Crystal record: TiNiSi4 (R-3m)

The starting structure is that of NiSi2 (Fm-3m), with 1/2 of the Ni replaced by Ti in one ordered arrangement.

Method
Structure relaxed by PBEsol in the program VASP. Relaxed separately: the machine-learned potential PET-OMat-S.

Computing times, on virtual CPUs of a shared server
Method | k-points | One run
PBEsol (VASP) | 11×11×11 | 6.4 min on 1 CPU
PET-OMat-S | n/a | under 1 s on 1 CPU
One run is the wall time to compute the 6-atom cell from scratch, at fixed geometry with those k-points, plus any analysis of its bands, orbitals and charges, which differs between methods.

The density of states is a broadened average over interpolated bands, and can be 20% or more from the value at the Fermi level itself. The properties listed below are for a state with no moment on Ni.

Structure
The crystal is trigonal (R-3m). Its primitive cell in extended XYZ format, in Å:
6
Lattice="1.8208 3.1538 0 -1.8208 3.1538 0 0 -2.1025 7.5486" pbc="T T T"
Si 0 0 2.284
Si 0 2.103 1.037
Si 0 2.103 6.512
Si 0 4.205 5.265
Ti 0 2.103 3.774
Ni 0 0 0

Stability
At 0 K, PET-OMat-S finds no imaginary vibration in a supercell of 24 atoms.

Properties
Property | Method and value
Formation energy (eV/atom) | PBEsol gives −0.426, PET-OMat-S gives −0.343
Volume per atom (Å³) | PBEsol gives 14.45, PET-OMat-S gives 14.84
Bulk modulus (GPa) | PET-OMat-S gives 121
Density of states at E_F (states/eV per atom) | PBEsol gives 0.34

It has no band gap in PBEsol.